Computed properties of AuCuSb2Se4 (I-4)

AuCuSb2Se4 was derived from AuCuIn2Te4 (I-4) by replacing Te by Se, then replacing In by Sb.

How was it computed?
The geometry is from r2SCAN (our DFT code, 500 eV cutoff) under symmetry constraints. Values from the hybrid HSE06 (VASP) and PBEsol (our DFT code) follow a separate relaxation.

Computing times, on virtual CPUs of a shared AMD EPYC server
Method | k-points | One run
r2SCAN (our DFT code) | 6×6×6 | 2.1 min on 1 CPU
PBEsol (our DFT code) | 6×6×6 | 62 s on 1 CPU
r2SCAN+D3(BJ) (our DFT code) | 6×6×6 | 88 s on 1 CPU
SCAN+rVV10 (VASP) | 6×6×6 | not given
CAM-B3LYP (our DFT code) | 3×3×3 | 1.9 min on 1 CPU
HSE06 (VASP) | 3×3×3 | not given
One run is the wall time to compute the 8-atom cell from scratch, at fixed geometry with those k-points, plus any analysis of its bands, orbitals and charges, which differs between methods. Semilocal runs correct the energies, forces and stresses of CAM-B3LYP (our DFT code) and HSE06 (VASP) for a coarse k-mesh, and a single run's time leaves them out.

A machine-learned potential finds that this structure, once disturbed, distorts and gains at least 81 meV per atom. Spin-orbit coupling is left out of the properties listed below, though the crystal holds Sb. The HSE06 k-mesh is coarse, which can put its gap about 0.1 eV off.

Where are the atoms?
The crystal is tetragonal (I-4). Its primitive cell in POSCAR format:
AuCuSb2Se4
1.0
-3.0072 3.0072 6.3244
3.0072 -3.0072 6.3244
3.0072 3.0072 -6.3244
Cu Sb Se Au
1 2 4 1
Direct
0 0 0
0.5 0.5 0
0.75 0.25 0.5
0.9076 0.3539 0.0248
0.6461 0.6709 0.5538
0.3291 0.8829 0.9752
0.1171 0.0924 0.4462
0.25 0.75 0.5

What does the calculation predict?
Property | r2SCAN | HSE06 | PBEsol
Band gap (eV) | 0.35 | 0.74 | 0.14
Formation energy (eV/atom) | 0.018 | −0.006 | 0.053
Volume per atom (Å³) | 28.60 | 28.71 | 27.81
Harmonic-mean electron mass (m_e) | 0.604 | 0.596 | n/a

In r2SCAN the gap is indirect; the valence edge is mainly Se p; the conduction edge is mainly Sb p and Se p. CAM-B3LYP typically makes a semiconductor's gap 2.5 eV too wide. The hybrid CAM-B3LYP in our DFT code disagrees on the band gap, giving 3.00 eV. The machine-learned potential SevenNet-l3i5 has no result, as it relaxes the crystal to another structure.

What is known of its stability?
At 0 K, r2SCAN finds it unstable, with imaginary vibration at the zone centre (down to 81i cm⁻¹).